Relaxed structures: InAs

In strained InAs, one As atom in 16 was replaced by Se or Bi. All runs used one cell of 32 atoms, in which the atoms and the lattice normal to the strained plane relaxed.

InAs (Imm2), under +3% of biaxial strain in the (110) plane, relaxed in PBE (GPAW):
{"group": "Imm2", "cell": {"a": 4.283, "b": 4.496, "c": 6.359}, "sites": [["As", "2b", 0, 0.5, 0.7536], ["In", "2a", 0, 0, 0.9964]]}

Se substituting for As in InAs (Imm2), under +3% of biaxial strain in the (110) plane, 1 in 16, relaxed in PBE (GPAW):
{"group": "Fmm2", "cell": {"a": 17.213, "b": 17.985, "c": 12.717}, "sites": [["As", "4a", 0, 0, 0.5015], ["As", "8b", 0.25, 0.25, 0.0018], ["As", "8c", 0, 0.2494, 0.5004], ["As", "8d", 0.2499, 0, 0.0028], ["As", "16e", 0.1245, 0.1257, 0.7509], ["As", "16e", 0.1262, 0.1247, 0.2519], ["In", "8c", 0, 0.1246, 0.6226], ["In", "8c", 0, 0.1308, 0.129], ["In", "8d", 0.125, 0, 0.374], ["In", "8d", 0.1294, 0, 0.8686], ["In", "16e", 0.1255, 0.25, 0.8735], ["In", "16e", 0.2498, 0.1254, 0.623], ["Se", "4a", 0, 0, 0.0026]]}

Bi substituting for As in InAs (Imm2), under +3% of biaxial strain in the (110) plane, 1 in 16, relaxed in PBE (GPAW):
{"group": "Fmm2", "cell": {"a": 17.3, "b": 17.985, "c": 12.717}, "sites": [["As", "4a", 0, 0, 0.5016], ["As", "8b", 0.25, 0.25, 0.0017], ["As", "8c", 0, 0.2475, 0.5011], ["As", "8d", 0.2483, 0, 0.5012], ["As", "16e", 0.1262, 0.1262, 0.7489], ["As", "16e", 0.1265, 0.1262, 0.254], ["Bi", "4a", 0, 0, 0.003], ["In", "8c", 0, 0.1238, 0.6232], ["In", "8c", 0, 0.1338, 0.1321], ["In", "8d", 0.1239, 0, 0.3739], ["In", "8d", 0.1327, 0, 0.8644], ["In", "16e", 0.1259, 0.2495, 0.8749], ["In", "16e", 0.2493, 0.1256, 0.1222]]}
